Relaxed structures: NaCoO2

One point defect at a time was put into NaCoO2: O vacancy; Na vacancy. The perfect cell has 28 atoms. Its lattice was held, and the atoms relaxed.

A neutral Na vacancy in NaCoO2 (R-3m), 28-atom cell, spin-polarized, relaxed in PBEsol (VASP):
{"group": "R-3", "cell": {"a": 7.647, "c": 15.381}, "sites": [["Co", "3b", 0, 0, 0.5], ["Co", "18f", 0.0471, 0.8098, 0.1665], ["Na", "18f", 0.0582, 0.8054, 0.6665], ["O", "6c", 0, 0, 0.2295], ["O", "18f", 0.0479, 0.8103, 0.4378], ["O", "18f", 0.048, 0.8096, 0.8929]]}
